Relaxed structures: Au2AgPd

Films of Au2AgPd with (11-20) faces were cut to different thicknesses. Each has the bulk's composition, and bare surfaces. The in-plane lattice was held at the bulk's, and all atoms relaxed.

Au2AgPd (P-6m2), relaxed in PBE (Quantum ESPRESSO):
{"group": "P-6m2", "cell": {"a": 2.887, "c": 9.521}, "sites": [["Ag", "1a", 0, 0, 0], ["Au", "2i", "2/3", "1/3", 0.2549], ["Pd", "1d", "1/3", "2/3", 0.5]]}

The (11-20) surface of Au2AgPd (P-6m2), 4.3 Å film, relaxed in PBE (Quantum ESPRESSO):
12
Lattice="9.5214 0 0 0 5 0 0 0 15.897" pbc="T T F"
Ag 0 2.652 6.513
Au 2.417 4.174 6.544
Au 7.105 4.174 6.544
Pd 4.761 0.655 6.642
Ag 0 0.127 7.948
Au 2.391 1.694 7.948
Au 7.13 1.694 7.948
Pd 4.761 3.175 7.948
Pd 4.761 0.655 9.255
Ag 0 2.652 9.384
Au 2.417 4.174 9.353
Au 7.105 4.174 9.353

The (11-20) surface of Au2AgPd (P-6m2), 5.8 Å film, relaxed in PBE (Quantum ESPRESSO):
16
Lattice="9.5214 0 0 0 5 0 0 0 17.3455" pbc="T T F"
Ag 0 2.647 6.549
Pd 4.761 0.668 6.639
Au 2.435 4.167 6.656
Au 7.086 4.167 6.656
Au 2.411 1.679 7.779
Au 7.11 1.679 7.779
Ag 0 0.121 7.881
Pd 4.761 3.204 7.969
Pd 4.761 0.704 9.376
Ag 0 2.621 9.465
Au 2.411 4.179 9.566
Au 7.11 4.179 9.566
Au 2.435 1.667 10.69
Au 7.086 1.667 10.69
Pd 4.761 3.168 10.707
Ag 0 0.147 10.796

The (11-20) surface of Au2AgPd (P-6m2), 7.2 Å film, relaxed in PBE (Quantum ESPRESSO):
20
Lattice="9.5214 0 0 0 5 0 0 0 18.7939" pbc="T T F"
Ag 0 2.622 6.492
Au 2.437 4.164 6.578
Au 7.084 4.164 6.578
Pd 4.761 0.688 6.721
Ag 0 0.075 7.874
Au 2.392 1.686 7.853
Au 7.13 1.686 7.853
Pd 4.761 3.224 7.969
Pd 4.761 0.786 9.397
Ag 0 2.542 9.397
Au 2.415 4.194 9.397
Au 7.107 4.194 9.397
Pd 4.761 3.224 10.824
Ag 0 0.075 10.92
Au 2.392 1.686 10.941
Au 7.13 1.686 10.941
Pd 4.761 0.688 12.073
Au 2.437 4.164 12.216
Au 7.084 4.164 12.216
Ag 0 2.622 12.302

The (11-20) surface of Au2AgPd (P-6m2), 8.7 Å film, relaxed in PBE (Quantum ESPRESSO):
24
Lattice="9.5214 0 0 0 5 0 0 0 20.2424" pbc="T T F"
Ag 0 2.625 6.494
Au 2.45 4.149 6.603
Au 7.071 4.149 6.603
Pd 4.761 0.668 6.727
Ag 0 0.085 7.845
Au 2.393 1.678 7.85
Au 7.128 1.678 7.85
Pd 4.761 3.213 8.022
Pd 4.761 0.801 9.433
Ag 0 2.541 9.388
Au 2.408 4.206 9.442
Au 7.113 4.206 9.442
Au 2.408 1.706 10.8
Au 7.113 1.706 10.8
Pd 4.761 3.301 10.809
Ag 0 0.041 10.854
Pd 4.761 0.713 12.221
Ag 0 2.585 12.397
Au 2.393 4.178 12.392
Au 7.128 4.178 12.392
Pd 4.761 3.168 13.516
Au 2.45 1.649 13.639
Au 7.071 1.649 13.639
Ag 0 0.125 13.748
